Relaxed structures: Ca3Ag2Al7

In Ca3Ag2Al7, one Ag atom in 8 was replaced by Pd or Cd. All runs used one cell of 48 atoms, in which the atoms and the lattice relaxed.

Ca3Ag2Al7 (R-3m), relaxed in r2SCAN+SOC:
{"group": "R-3m", "cell": {"a": 5.6, "c": 26.722}, "sites": [["Ag", "6c", 0, 0, 0.3356], ["Al", "3b", 0, 0, 0.5], ["Al", "18h", 0.0058, 0.5029, 0.9179], ["Ca", "3a", 0, 0, 0], ["Ca", "6c", 0, 0, 0.1435]]}

Ca3Ag2Al7 (R-3m), relaxed in HSE06:
{"group": "R-3m", "cell": {"a": 5.628, "c": 26.808}, "sites": [["Ag", "6c", 0, 0, 0.3357], ["Al", "3b", 0, 0, 0.5], ["Al", "18h", 0.0062, 0.5031, 0.9177], ["Ca", "3a", 0, 0, 0], ["Ca", "6c", 0, 0, 0.1434]]}

Ca3Ag2Al7 (R-3m), relaxed in HISS:
{"group": "R-3m", "cell": {"a": 5.622, "c": 26.79}, "sites": [["Ag", "6c", 0, 0, 0.3357], ["Al", "3b", 0, 0, 0.5], ["Al", "18h", 0.0061, 0.503, 0.9176], ["Ca", "3a", 0, 0, 0], ["Ca", "6c", 0, 0, 0.1435]]}

Pd substituting for Ag in Ca3Ag2Al7 (R-3m), 1 in 8, relaxed in r2SCAN:
{"group": "R3m", "cell": {"a": 11.194, "c": 26.652}, "sites": [["Ag", "3a", 0, 0, 0.8356], ["Ag", "9b", 0.1667, 0.3333, 0.4977], ["Ag", "9b", 0.1684, 0.3368, 0.1689], ["Al", "3a", 0, 0, 0.0011], ["Al", "9b", 0.0012, 0.5006, 0.9995], ["Al", "9b", 0.0811, 0.1623, 0.2463], ["Al", "9b", 0.0836, 0.1672, 0.0873], ["Al", "9b", 0.1638, 0.0819, 0.7511], ["Al", "9b", 0.169, 0.0845, 0.9157], ["Al", "18c", 0.0031, 0.2519, 0.5823], ["Al", "18c", 0.0847, 0.415, 0.0843], ["Ca", "3a", 0, 0, 0.3562], ["Ca", "3a", 0, 0, 0.4998], ["Ca", "3a", 0, 0, 0.6435], ["Ca", "9b", 0.0001, 0.5001, 0.6435], ["Ca", "9b", 0.1669, 0.3338, 0.6901], ["Ca", "9b", 0.168, 0.3361, 0.8333], ["Pd", "3a", 0, 0, 0.1641]]}

Pd substituting for Ag in Ca3Ag2Al7 (R-3m), 1 in 8, relaxed in PBEsol:
{"group": "R3m", "cell": {"a": 11.145, "c": 26.467}, "sites": [["Ag", "3a", 0, 0, 0.8355], ["Ag", "9b", 0.0001, 0.5001, 0.1644], ["Ag", "9b", 0.1684, 0.3367, 0.1688], ["Al", "3a", 0, 0, 0.0011], ["Al", "9b", 0.0014, 0.5007, 0.9995], ["Al", "9b", 0.0812, 0.1623, 0.2462], ["Al", "9b", 0.0837, 0.1674, 0.0874], ["Al", "9b", 0.1637, 0.0818, 0.7513], ["Al", "9b", 0.1691, 0.0846, 0.9155], ["Al", "18c", 0.0033, 0.2519, 0.5822], ["Al", "18c", 0.0848, 0.4149, 0.0844], ["Ca", "3a", 0, 0, 0.3562], ["Ca", "3a", 0, 0, 0.5], ["Ca", "3a", 0, 0, 0.6435], ["Ca", "9b", 0.0002, 0.5001, 0.6435], ["Ca", "9b", 0.1669, 0.3337, 0.6901], ["Ca", "9b", 0.1679, 0.3359, 0.8333], ["Pd", "3a", 0, 0, 0.1643]]}

Pd substituting for Ag in Ca3Ag2Al7 (R-3m), 1 in 8, relaxed in r2SCAN+SOC:
{"group": "R3m", "cell": {"a": 11.194, "c": 26.646}, "sites": [["Ag", "3a", 0, 0, 0.8356], ["Ag", "9b", 0, 0.5, 0.1644], ["Ag", "9b", 0.1684, 0.3367, 0.1689], ["Al", "3a", 0, 0, 0.0011], ["Al", "9b", 0.0012, 0.5006, 0.9995], ["Al", "9b", 0.0811, 0.1623, 0.2463], ["Al", "9b", 0.0836, 0.1672, 0.0873], ["Al", "9b", 0.1638, 0.0819, 0.7512], ["Al", "9b", 0.169, 0.0845, 0.9156], ["Al", "18c", 0.0031, 0.2519, 0.5823], ["Al", "18c", 0.0847, 0.415, 0.0843], ["Ca", "3a", 0, 0, 0.3561], ["Ca", "3a", 0, 0, 0.4999], ["Ca", "3a", 0, 0, 0.6435], ["Ca", "9b", 0.0001, 0.5001, 0.6435], ["Ca", "9b", 0.1669, 0.3338, 0.6901], ["Ca", "9b", 0.168, 0.336, 0.8333], ["Pd", "3a", 0, 0, 0.1642]]}

Pd substituting for Ag in Ca3Ag2Al7 (R-3m), 1 in 8, relaxed in HSE06:
{"group": "R3m", "cell": {"a": 11.25, "c": 26.714}, "sites": [["Ag", "3a", 0, 0, 0.8357], ["Ag", "9b", 0, 0.5, 0.1642], ["Ag", "9b", 0.1686, 0.3372, 0.169], ["Al", "3a", 0, 0, 0.0013], ["Al", "9b", 0.0014, 0.5007, 0.9994], ["Al", "9b", 0.081, 0.162, 0.2462], ["Al", "9b", 0.0835, 0.167, 0.0875], ["Al", "9b", 0.1636, 0.0818, 0.7509], ["Al", "9b", 0.1691, 0.0845, 0.9159], ["Al", "18c", 0.0034, 0.2521, 0.5825], ["Al", "18c", 0.0848, 0.4148, 0.084], ["Ca", "3a", 0, 0, 0.3563], ["Ca", "3a", 0, 0, 0.4998], ["Ca", "3a", 0, 0, 0.6433], ["Ca", "9b", 0.0001, 0.5, 0.6433], ["Ca", "9b", 0.1669, 0.3338, 0.6903], ["Ca", "9b", 0.1682, 0.3363, 0.8333], ["Pd", "3a", 0, 0, 0.164]]}

Cd substituting for Ag in Ca3Ag2Al7 (R-3m), 1 in 8, relaxed in r2SCAN:
{"group": "R3m", "cell": {"a": 11.215, "c": 26.797}, "sites": [["Ag", "3a", 0, 0, 0.8355], ["Ag", "9b", 0.0001, 0.5001, 0.1644], ["Ag", "9b", 0.0021, 0.5011, 0.8356], ["Al", "3a", 0, 0, 0.9991], ["Al", "9b", 0.0826, 0.1653, 0.2508], ["Al", "9b", 0.086, 0.1719, 0.0823], ["Al", "9b", 0.1638, 0.0819, 0.7513], ["Al", "9b", 0.1672, 0.3344, 0.3338], ["Al", "9b", 0.1701, 0.085, 0.9152], ["Al", "18c", 0.0029, 0.2513, 0.582], ["Al", "18c", 0.085, 0.4155, 0.0848], ["Ca", "3a", 0, 0, 0.3567], ["Ca", "3a", 0, 0, 0.5], ["Ca", "3a", 0, 0, 0.6434], ["Ca", "9b", 0.0001, 0.5, 0.6435], ["Ca", "9b", 0.0004, 0.5002, 0.3563], ["Ca", "9b", 0.0031, 0.5015, 0.5001], ["Cd", "3a", 0, 0, 0.1646]]}

Cd substituting for Ag in Ca3Ag2Al7 (R-3m), 1 in 8, relaxed in PBEsol:
{"group": "R3m", "cell": {"a": 11.161, "c": 26.625}, "sites": [["Ag", "3a", 0, 0, 0.8354], ["Ag", "9b", 0, 0.5, 0.1645], ["Ag", "9b", 0.0023, 0.5012, 0.8356], ["Al", "3a", 0, 0, 0.999], ["Al", "9b", 0.0826, 0.1651, 0.2508], ["Al", "9b", 0.086, 0.172, 0.0823], ["Al", "9b", 0.1637, 0.0819, 0.7514], ["Al", "9b", 0.1672, 0.3345, 0.3339], ["Al", "9b", 0.1701, 0.0851, 0.9151], ["Al", "18c", 0.0029, 0.2513, 0.5818], ["Al", "18c", 0.085, 0.4155, 0.0849], ["Ca", "3a", 0, 0, 0.3567], ["Ca", "3a", 0, 0, 0.5001], ["Ca", "3a", 0, 0, 0.6434], ["Ca", "9b", 0.0001, 0.5, 0.6435], ["Ca", "9b", 0.0005, 0.5002, 0.3563], ["Ca", "9b", 0.0029, 0.5014, 0.5001], ["Cd", "3a", 0, 0, 0.1646]]}

Cd substituting for Ag in Ca3Ag2Al7 (R-3m), 1 in 8, relaxed in r2SCAN+SOC:
{"group": "R3m", "cell": {"a": 11.215, "c": 26.791}, "sites": [["Ag", "3a", 0, 0, 0.8355], ["Ag", "9b", 0.0001, 0.5001, 0.1644], ["Ag", "9b", 0.0021, 0.5011, 0.8356], ["Al", "3a", 0, 0, 0.9991], ["Al", "9b", 0.0826, 0.1653, 0.2508], ["Al", "9b", 0.0859, 0.1719, 0.0824], ["Al", "9b", 0.1639, 0.0819, 0.7513], ["Al", "9b", 0.1672, 0.3344, 0.3338], ["Al", "9b", 0.1701, 0.085, 0.9152], ["Al", "18c", 0.0028, 0.2512, 0.5819], ["Al", "18c", 0.0849, 0.4155, 0.0848], ["Ca", "3a", 0, 0, 0.3567], ["Ca", "3a", 0, 0, 0.5], ["Ca", "3a", 0, 0, 0.6435], ["Ca", "9b", 0.0001, 0.5, 0.6435], ["Ca", "9b", 0.0004, 0.5002, 0.3563], ["Ca", "9b", 0.0031, 0.5015, 0.5], ["Cd", "3a", 0, 0, 0.1646]]}

Cd substituting for Ag in Ca3Ag2Al7 (R-3m), 1 in 8, relaxed in HSE06:
{"group": "R3m", "cell": {"a": 11.275, "c": 26.854}, "sites": [["Ag", "3a", 0, 0, 0.8357], ["Ag", "9b", 0.0002, 0.5001, 0.1642], ["Ag", "9b", 0.0021, 0.5011, 0.8359], ["Al", "3a", 0, 0, 0.9991], ["Al", "9b", 0.0825, 0.165, 0.251], ["Al", "9b", 0.0862, 0.1723, 0.0821], ["Al", "9b", 0.1636, 0.0818, 0.7511], ["Al", "9b", 0.1673, 0.3345, 0.3339], ["Al", "9b", 0.1704, 0.0852, 0.9155], ["Al", "18c", 0.0031, 0.2514, 0.5822], ["Al", "18c", 0.0851, 0.4153, 0.0846], ["Ca", "3a", 0, 0, 0.3568], ["Ca", "3a", 0, 0, 0.5], ["Ca", "3a", 0, 0, 0.6433], ["Ca", "9b", 0.0001, 0.5, 0.6434], ["Ca", "9b", 0.0004, 0.5002, 0.3564], ["Ca", "9b", 0.0031, 0.5016, 0.5], ["Cd", "3a", 0, 0, 0.1644]]}

Cd substituting for Ag in Ca3Ag2Al7 (R-3m), 1 in 8, relaxed in HISS:
{"group": "R3m", "cell": {"a": 11.265, "c": 26.828}, "sites": [["Ag", "3a", 0, 0, 0.8357], ["Ag", "9b", 0.0001, 0.5001, 0.1642], ["Ag", "9b", 0.0021, 0.501, 0.8358], ["Al", "3a", 0, 0, 0.9992], ["Al", "9b", 0.0825, 0.1649, 0.251], ["Al", "9b", 0.0861, 0.1723, 0.0821], ["Al", "9b", 0.1637, 0.0818, 0.751], ["Al", "9b", 0.1673, 0.3345, 0.3338], ["Al", "9b", 0.1703, 0.0852, 0.9156], ["Al", "18c", 0.003, 0.2513, 0.5823], ["Al", "18c", 0.0851, 0.4154, 0.0844], ["Ca", "3a", 0, 0, 0.3566], ["Ca", "3a", 0, 0, 0.5], ["Ca", "3a", 0, 0, 0.6434], ["Ca", "9b", 0, 0.5, 0.6435], ["Ca", "9b", 0.0004, 0.5002, 0.3564], ["Ca", "9b", 0.0031, 0.5016, 0.5], ["Cd", "3a", 0, 0, 0.1643]]}
